Relaxed structures: TaSe2

In TaSe2, one Ta atom in 12 (site 2 of 2) was replaced by Fe or Y. All runs used one cell of 36 atoms, in which the atoms and the lattice relaxed.

TaSe2 (P63/mmc), relaxed in r2SCAN+rVV10:
{"group": "P6_3/mmc", "cell": {"a": 3.47, "c": 25.266}, "sites": [["Se", "4f", "1/3", "2/3", 0.0649], ["Se", "4f", "1/3", "2/3", 0.6847], ["Ta", "2a", 0, 0, 0], ["Ta", "2b", 0, 0, 0.25]]}

Fe substituting for Ta (site 2 of 2) in TaSe2 (P63/mmc), 1 in 12, relaxed in r2SCAN+rVV10:
{"group": "P-62m", "cell": {"a": 5.978, "c": 25.364}, "sites": [["Fe", "1b", 0, 0, 0.5], ["Se", "6i", 0, 0.3177, 0.4377], ["Se", "6i", 0, 0.3329, 0.1846], ["Se", "6i", 0, 0.666, 0.3145], ["Se", "6i", 0, 0.6667, 0.0653], ["Ta", "1a", 0, 0, 0], ["Ta", "2c", "1/3", "2/3", 0], ["Ta", "2d", "1/3", "2/3", 0.5], ["Ta", "2e", 0, 0, 0.2497], ["Ta", "4h", "1/3", "2/3", 0.2494]]}

Fe substituting for Ta (site 2 of 2) in TaSe2 (P63/mmc), 1 in 12, relaxed in rVV10:
{"group": "P-62m", "cell": {"a": 6.057, "c": 25.437}, "sites": [["Fe", "1b", 0, 0, 0.5], ["Se", "6i", 0, 0.318, 0.4367], ["Se", "6i", 0, 0.3329, 0.1839], ["Se", "6i", 0, 0.6659, 0.3161], ["Se", "6i", 0, 0.6667, 0.0664], ["Ta", "1a", 0, 0, 0], ["Ta", "2c", "1/3", "2/3", 0], ["Ta", "2d", "1/3", "2/3", 0.5], ["Ta", "2e", 0, 0, 0.2501], ["Ta", "4h", "1/3", "2/3", 0.2498]]}

Y substituting for Ta (site 2 of 2) in TaSe2 (P63/mmc), 1 in 12, relaxed in r2SCAN+rVV10:
{"group": "P-62m", "cell": {"a": 6.097, "c": 25.23}, "sites": [["Se", "6i", 0, 0.3337, 0.3156], ["Se", "6i", 0, 0.3631, 0.067], ["Se", "6i", 0, 0.6667, 0.4352], ["Se", "6i", 0, 0.6674, 0.1873], ["Ta", "1b", 0, 0, 0.5], ["Ta", "2c", "1/3", "2/3", 0], ["Ta", "2d", "1/3", "2/3", 0.5], ["Ta", "2e", 0, 0, 0.2517], ["Ta", "4h", "1/3", "2/3", 0.2513], ["Y", "1a", 0, 0, 0]]}

Y substituting for Ta (site 2 of 2) in TaSe2 (P63/mmc), 1 in 12, relaxed in rVV10:
{"group": "P-62m", "cell": {"a": 6.177, "c": 25.295}, "sites": [["Se", "6i", 0, 0.3326, 0.186], ["Se", "6i", 0, 0.3333, 0.4341], ["Se", "6i", 0, 0.6383, 0.068], ["Se", "6i", 0, 0.6663, 0.3165], ["Ta", "1b", 0, 0, 0.5], ["Ta", "2c", "1/3", "2/3", 0], ["Ta", "2d", "1/3", "2/3", 0.5], ["Ta", "2e", 0, 0, 0.2515], ["Ta", "4h", "1/3", "2/3", 0.2511], ["Y", "1a", 0, 0, 0]]}
